Monoclinic InPdAu3Sn3 from first principles

The starting structure is that of Au3In (Pmmn), with 1/2 of the In replaced by Pd and 1/2 of the Au replaced by Sn in one ordered arrangement.

Method
PBEsol: plane-wave DFT (VASP), gave the structure

Computing times, on virtual CPUs of a shared server
Method | k-points | One run
PBEsol (VASP) | 6×7×2 | not given
r2SCAN (GPAW) | 6×7×2 | 11 min on 8 CPUs
One run is the wall time to compute the 16-atom cell from scratch, at fixed geometry with those k-points, plus any analysis of its bands, orbitals and charges, which differs between methods.

The density of states is a broadened average over interpolated bands, and can be 20% or more from the value at the Fermi level itself. The k-mesh alone can make changes of about 3% in the density of states, so its trend here is hardly resolved.

Structure
The crystal is monoclinic (Pm). Its primitive cell in POSCAR format:
InPdAu3Sn3
1.0
5.4351 0 -0.1072
0 4.3206 0
-0.1852 0 14.6668
Pd In Sn Au
2 2 6 6
Direct
0.3766 0.5 0.1629
0.0768 0 0.3229
0.4236 0.5 0.7282
0.9842 0 0.8178
0.5702 0 0.2597
0.8845 0.5 0.4231
0.0654 0 0.1169
0.8778 0 0.5816
0.3665 0 0.4933
0.3012 0.5 0.9729
0.8895 0.5 0.2208
0.5896 0 0.0503
0.3878 0.5 0.373
0.481 0 0.8552
0.9177 0.5 0.6942
0.8076 0.5 0.9272

Properties
Formation energy (eV/atom): PBEsol gives −0.194
Density of states within 0.4 eV of E_F (states/eV per atom): PBEsol gives 0.38

The machine-learned potential MACE-MPA-0 has no result, as it relaxes the crystal to another structure.